Relaxed structures: Fe2Ga2S5

Sheets with different numbers of (0001) layers were taken from layered Fe2Ga2S5, stacked as in the bulk. Each sheet stands free in vacuum, and its atoms and in-plane lattice relaxed.

Fe2Ga2S5 (P63/mmc), spin-polarized, not the ground state, relaxed in r2SCAN+rVV10:
{"group": "P6_3/mmc", "cell": {"a": 3.6, "c": 30.156}, "sites": [["Fe", "4e", 0, 0, 0.2033], ["Ga", "4f", "1/3", "2/3", 0.5871], ["S", "2c", "1/3", "2/3", 0.25], ["S", "4f", "1/3", "2/3", 0.0529], ["S", "4f", "1/3", "2/3", 0.6601]]}

Fe2Ga2S5 (P63/mmc), spin-polarized, not the ground state, relaxed in rVV10:
{"group": "P6_3/mmc", "cell": {"a": 3.624, "c": 30.199}, "sites": [["Fe", "4e", 0, 0, 0.2032], ["Ga", "4f", "1/3", "2/3", 0.5872], ["S", "2c", "1/3", "2/3", 0.25], ["S", "4f", "1/3", "2/3", 0.0517], ["S", "4f", "1/3", "2/3", 0.662]]}

A sheet of Fe2Ga2S5 (P63/mmc), 1 layer, spin-polarized, not the ground state, relaxed in r2SCAN+rVV10:
9
Lattice="3.5971 0 0 -1.7986 3.1152 0 0 0 24.7368" pbc="T T F"
S 0 2.077 6.419
Ga 1.799 1.038 7.454
S 1.799 1.038 9.653
Fe 0 0 10.958
S 0 2.077 12.368
Fe 0 0 13.779
S 1.799 1.038 15.084
Ga 1.799 1.038 17.283
S 0 2.077 18.317

A sheet of Fe2Ga2S5 (P63/mmc), 1 layer, spin-polarized, not the ground state, relaxed in rVV10:
9
Lattice="3.6204 0 0 -1.8102 3.1354 0 0 0 24.7368" pbc="T T F"
S 0 2.09 6.373
Ga 1.81 1.045 7.449
S 1.81 1.045 9.705
Fe 0 0 10.953
S 0 2.09 12.368
Fe 0 0 13.783
S 1.81 1.045 15.032
Ga 1.81 1.045 17.288
S 0 2.09 18.364

A sheet of Fe2Ga2S5 (P63/mmc), 2 layers, spin-polarized, not the ground state, relaxed in r2SCAN+rVV10:
18
Lattice="3.6237 0 0 -1.8118 3.1382 0 0 0 39.5583" pbc="T T F"
S 0 2.092 6.39
Ga 1.812 1.046 7.411
S 1.812 1.046 9.607
Fe 0 0 10.877
S 0 2.092 12.311
Fe 0 0 13.637
S 1.812 1.046 14.967
Ga 1.812 1.046 17.164
S 0 2.092 18.185
S 1.812 1.046 21.373
Ga 0 2.092 22.394
S 0 2.092 24.591
Fe 0 0 25.921
S 1.812 1.046 27.248
Fe 0 0 28.682
S 0 2.092 29.951
Ga 0 2.092 32.147
S 1.812 1.046 33.168

A sheet of Fe2Ga2S5 (P63/mmc), 2 layers, spin-polarized, not the ground state, relaxed in rVV10:
18
Lattice="3.6195 0 0 -1.8097 3.1346 0 0 0 39.5583" pbc="T T F"
S 0 2.09 6.645
Ga 1.81 1.045 7.72
S 1.81 1.045 9.965
Fe 0 0 11.206
S 0 2.09 12.702
Fe 0 0 13.843
S 1.81 1.045 14.877
Ga 1.81 1.045 17.152
S 0 2.09 18.223
S 1.81 1.045 21.335
Ga 0 2.09 22.406
S 0 2.09 24.681
Fe 0 0 25.715
S 1.81 1.045 26.856
Fe 0 0 28.352
S 0 2.09 29.593
Ga 0 2.09 31.838
S 1.81 1.045 32.913
